Relaxed structures: Ga7NAs6

In Ga7NAs6, every As atom was replaced by P or Sb. Each began in the structure of Ga7NAs6, and the atoms and the lattice relaxed within its symmetry.

Ga7NSb6 (I-4m2), unstable to distortion according to a learned potential, relaxed in PBEsol:
{"group": "I-4m2", "cell": {"a": 4.17, "c": 40.967}, "sites": [["Ga", "2b", 0, 0, 0.5], ["Ga", "4e", 0, 0, 0.0772], ["Ga", "4e", 0, 0, 0.2313], ["Ga", "4e", 0, 0, 0.3455], ["N", "2d", 0, 0.5, 0.75], ["Sb", "4f", 0, 0.5, 0.0385], ["Sb", "4f", 0, 0.5, 0.1922], ["Sb", "4f", 0, 0.5, 0.6156]]}

Ga7NSb6 (I-4m2), held on the lattice of Ga7NAs6, relaxed in r2SCAN:
{"group": "I-4m2", "cell": {"a": 3.902, "c": 38.2}, "sites": [["Ga", "2b", 0, 0, 0.5], ["Ga", "4e", 0, 0, 0.0775], ["Ga", "4e", 0, 0, 0.2333], ["Ga", "4e", 0, 0, 0.3449], ["N", "2d", 0, 0.5, 0.75], ["Sb", "4f", 0, 0.5, 0.0387], ["Sb", "4f", 0, 0.5, 0.1932], ["Sb", "4f", 0, 0.5, 0.6162]]}

Ga7NSb6 (I-4m2), held on the lattice of Ga7NAs6, relaxed in PBEsol:
{"group": "I-4m2", "cell": {"a": 3.898, "c": 38.116}, "sites": [["Ga", "2b", 0, 0, 0.5], ["Ga", "4e", 0, 0, 0.0779], ["Ga", "4e", 0, 0, 0.2345], ["Ga", "4e", 0, 0, 0.3442], ["N", "2d", 0, 0.5, 0.75], ["Sb", "4f", 0, 0.5, 0.0389], ["Sb", "4f", 0, 0.5, 0.194], ["Sb", "4f", 0, 0.5, 0.6167]]}
